Relaxed structures: Cs2Na3H5

In Cs2Na3H5, every Na atom was replaced by Li, Rb or Ag. Each began in the structure of Cs2Na3H5, and the atoms and the lattice relaxed within its symmetry.

Cs2Na3H5 (C2/m), relaxed in optB86b-vdW (VASP):
{"group": "C2/m", "cell": {"a": 13.245, "b": 3.944, "c": 9.339, "beta": 123.7}, "sites": [["Cs", "4i", 0.175, 0, 0.763], ["H", "2d", 0, 0.5, 0.5], ["H", "4i", 0.0725, 0.5, 0.9103], ["H", "4i", 0.1755, 0, 0.3253], ["Na", "2a", 0, 0, 0], ["Na", "4i", 0.1095, 0.5, 0.3679]]}

Cs2Li3H5 (C2/m), relaxed in PBEsol (our DFT code):
{"group": "C2/m", "cell": {"a": 12.798, "b": 3.603, "c": 7.692, "beta": 112.71}, "sites": [["Cs", "4i", 0.1907, 0, 0.7257], ["H", "2d", 0, 0.5, 0.5], ["H", "4i", 0.0873, 0.5, 0.9355], ["H", "4i", 0.1007, 0, 0.2797], ["Li", "2a", 0, 0, 0], ["Li", "4i", 0.0385, 0.5, 0.2857]]}

Cs2Rb3H5 (C2/m), relaxed in PBEsol (our DFT code):
{"group": "C2/m", "cell": {"a": 15.055, "b": 4.243, "c": 10.86, "beta": 125.6}, "sites": [["Cs", "4i", 0.1766, 0, 0.7718], ["H", "2d", 0, 0.5, 0.5], ["H", "4i", 0.0944, 0.5, 0.9122], ["H", "4i", 0.1999, 0, 0.3086], ["Rb", "2a", 0, 0, 0], ["Rb", "4i", 0.1126, 0.5, 0.3768]]}

Cs2Ag3H5 (C2/m), unstable to distortion according to a learned potential, relaxed in PBEsol (our DFT code):
{"group": "C2/m", "cell": {"a": 13.732, "b": 3.714, "c": 7.82, "beta": 114.55}, "sites": [["Ag", "2a", 0, 0, 0], ["Ag", "4i", 0.004, 0.5, 0.2692], ["Cs", "4i", 0.2115, 0, 0.711], ["H", "2d", 0, 0.5, 0.5], ["H", "4i", 0.0695, 0, 0.2584], ["H", "4i", 0.1271, 0.5, 0.9126]]}

Cs2Ag3H5 (C2/m), unstable to distortion according to a learned potential, relaxed in optB86b-vdW (VASP):
{"group": "C2/m", "cell": {"a": 13.785, "b": 3.771, "c": 7.916, "beta": 115.25}, "sites": [["Ag", "2a", 0, 0, 0], ["Ag", "4i", 0.0003, 0.5, 0.7338], ["Cs", "4i", 0.2142, 0, 0.7077], ["H", "2d", 0, 0.5, 0.5], ["H", "4i", 0.0715, 0, 0.2559], ["H", "4i", 0.1346, 0.5, 0.9112]]}

Cs2Ag3H5 (C2/m), held on the lattice of Cs2Na3H5, relaxed in r2SCAN (our DFT code):
{"group": "C2/m", "cell": {"a": 13.333, "b": 3.957, "c": 9.388, "beta": 123.76}, "sites": [["Ag", "2a", 0, 0, 0], ["Ag", "4i", 0.0045, 0.5, 0.769], ["Cs", "4i", 0.2035, 0, 0.7111], ["H", "2d", 0, 0.5, 0.5], ["H", "4i", 0.0693, 0, 0.2289], ["H", "4i", 0.1583, 0.5, 0.9146]]}

Cs2Ag3H5 (C2/m), held on the lattice of Cs2Na3H5, relaxed in PBEsol (our DFT code):
{"group": "C2/m", "cell": {"a": 13.188, "b": 3.912, "c": 9.312, "beta": 124.12}, "sites": [["Ag", "2a", 0, 0, 0], ["Ag", "4i", 0.0069, 0.5, 0.7732], ["Cs", "4i", 0.2036, 0, 0.7111], ["H", "2d", 0, 0.5, 0.5], ["H", "4i", 0.0617, 0, 0.2282], ["H", "4i", 0.1634, 0.5, 0.9147]]}
